Re2MnO6 (P42/mnm)

The starting structure is that of MgTa2O6 (P42/mnm), with Mg replaced by Mn, and Ta replaced by Re.

VASP relaxed the atoms and the lattice in PBE+U, with PBE PAW potentials (O, Mn_pv, Re), a 520 eV cutoff, Gaussian smearing of 0.05 eV, U = 3.9 eV on Mn d and 5×5×3 k-points along the computed cell's own vectors. r2SCAN was run once at that geometry, with no U, from the same starting spins. The spins are collinear and spin–orbit coupling is left out, so no moment has an orbital part. An atom's moment is the part within a sphere round it, so the atoms' moments needn't add up to the cell's. In a test, such moments on V to Ni lay typically 0.2 to 0.4 μB from measured ordered moments. In a test, a search of spin orders like the one below ended with antiparallel spins for three in four known antiferromagnets, and with parallel ones for seven in eight ferromagnets.

Computing times, on virtual CPUs of a shared Intel Xeon server
Method | k-points | Work | Runs | Total CPU time
PBE+U (VASP) | 5×5×3 | 1 cell of 18 atoms, relaxed | 6 | 1.8 h
r2SCAN (VASP) | 5×5×3 | 1 cell of 18 atoms, fixed geometry | 1 | 1.7 h
A total includes any relaxation, mostly from another method's geometry, and further runs for band edges, spin states, other properties or references, whose cells and meshes can differ.

In a metal, r2SCAN tends to overstate moments. The PBE+U formation energy is against the pure elements, each relaxed by the same method but with no U on Mn. It includes the fitted corrections of Wang et al. (2021) that the Materials Project uses: −0.687 eV for each O and −1.668 eV for each Mn. In a test on known compounds, such values lay typically 0.05 eV per atom from measured enthalpies, and over 0.18 in one case of ten. It doesn't show whether the crystal is stable against other compounds.

The crystal is tetragonal, P42/mnm (No. 136), with a = 4.768 Å, c = 9.268 Å. These and the sites are of the conventional cell, and the computed one has 18 atoms.

Element | Site | Position | Spin moment in PBE+U (μB) | Spin moment in r2SCAN (μB)
O | 8j | 0.2861, 0.2861, 0.3140 | 0.00 | −0.01
O | 4f | 0.3201, 0.3201, 0 | −0.01 | −0.03
Mn | 2a | 0, 0, 0 | 4.56 | 4.40
Re | 4e | 0, 0, 0.3285 | −0.19 | −0.66

Net spin moment of the 18-atom cell: PBE+U gives 8.66 μB, r2SCAN gives 6.28 μB
Formation energy: PBE+U gives −1.968 eV/atom
Volume: PBE+U gives 11.71 Å³ per atom

In PBE+U the state given has parallel spins, and no gap or one of under 0.1 eV. Its spins started with sizes of 5 μB on Mn and 1 μB on Re. The crystal was first relaxed from a start with parallel spins, and one other pattern of signs was then tried at that geometry. The first state is the one given. The other had antiparallel spins that cancel, and lay 15 meV per atom of Mn above it. An order that wasn't tried may lie lower. The relaxation kept the symmetry of the atoms and their starting spins. Any distortions of under 0.02 Å were then averaged out. r2SCAN reached another spin state than PBE+U did.